La3CoPbO8 (Cmcm)

The starting structure is that of La3PbVO8 (Cmcm), with V replaced by Co.

Method
VASP relaxed the atoms and the lattice in PBE+U, with PBE PAW potentials (O, Co, La, Pb_d), a 520 eV cutoff, Gaussian smearing of 0.05 eV, U = 3.32 eV on Co d and 4×4×3 k-points along the computed cell's own vectors. r2SCAN was run once at that geometry, with no U, from the same starting spins. The spins are collinear and spin–orbit coupling is left out, so no moment has an orbital part. An atom's moment is the part within a sphere round it, so the atoms' moments needn't add up to the cell's. In a test, such moments on V to Ni lay typically 0.2 to 0.4 μB from measured ordered moments. In a test, a search of spin orders like the one below ended with antiparallel spins for three in four known antiferromagnets, and with parallel ones for seven in eight ferromagnets.

Computing times, on virtual CPUs of a shared Intel Xeon server
Method | k-points | Work | Runs | Total CPU time
PBE+U (VASP) | 4×4×3 | 1 cell of 26 atoms, relaxed | 12 | 15 h
r2SCAN (VASP) | 4×4×3 | 1 cell of 26 atoms, fixed geometry | 1 | 7 h
A total includes any relaxation, mostly from another method's geometry, and further runs for band edges, spin states, other properties or references, whose cells and meshes can differ.

The PBE+U formation energy is against the pure elements, each relaxed by the same method but with no U on Co. It includes the fitted corrections of Wang et al. (2021) that the Materials Project uses: −0.687 eV for each O and −1.638 eV for each Co. In a test on known compounds, such values lay typically 0.05 eV per atom from measured enthalpies, and over 0.18 in one case of ten. It doesn't show whether the crystal is stable against other compounds.

Structure
The crystal is orthorhombic (Cmcm). Its 26-atom cell in fractional coordinates:
a, b, c = 9.461, 9.461, 7.682 Å; α, β, γ = 90°, 90°, 143.23°
O 0.7448 0.2552 0.9449
O 0.2552 0.7448 0.4449
O 0.2552 0.7448 0.0551
O 0.7448 0.2552 0.5551
O 0.2425 0.2425 0
O 0.7575 0.7575 0.5
O 0.7575 0.7575 0
O 0.2425 0.2425 0.5
O 0.8647 0.6236 0.25
O 0.1353 0.3764 0.75
O 0.6236 0.8647 0.75
O 0.3764 0.1353 0.25
O 0.3883 0.1287 0.75
O 0.6117 0.8713 0.25
O 0.1287 0.3883 0.25
O 0.8713 0.6117 0.75
Co 0.6909 0.3091 0.75
Co 0.3091 0.6909 0.25
La 0.5036 0.4964 0.25
La 0.4964 0.5036 0.75
La 0.1059 0.8941 0.0048
La 0.8941 0.1059 0.5048
La 0.8941 0.1059 0.9952
La 0.1059 0.8941 0.4952
Pb 0.7103 0.2897 0.25
Pb 0.2897 0.7103 0.75

Spin moments in μB, in the same order of atoms:
PBE+U: 0.24 −0.24 −0.24 0.24 0.00 0.00 0.00 0.00 −0.08 0.08 0.08 −0.08 0.33 −0.33 −0.33 0.33 3.00 −3.00 0.00 0.00 0.01 −0.01 −0.01 0.01 −0.12 0.12
r2SCAN: 0.26 −0.26 −0.26 0.26 0.00 0.00 0.00 0.00 −0.09 0.09 0.09 −0.09 0.36 −0.36 −0.36 0.36 2.96 −2.96 0.00 0.00 0.01 −0.01 −0.01 0.01 −0.13 0.13

Results
Net spin moment of the 26-atom cell: PBE+U gives 0.00 μB, r2SCAN gives 0.00 μB
Formation energy: PBE+U gives −2.779 eV/atom
Volume: PBE+U gives 15.83 Å³ per atom

In PBE+U the state given has antiparallel spins that cancel, and a gap at the computed k-points. Its spins started with sizes of 4 μB on Co. The crystal was first relaxed from a start with parallel spins, and one other pattern of signs was then tried at that geometry. That lay 27 meV per atom of Co below the first state, so it was relaxed in its turn and is the one given. The first had parallel spins, with a net moment of 8.14 μB for this cell. An order that wasn't tried may lie lower. The same was done from low starting moments on Co, which ended 22 meV per atom higher, with no moment on Co. The relaxation kept the symmetry of the atoms and their starting spins. Any distortions of under 0.02 Å were then averaged out.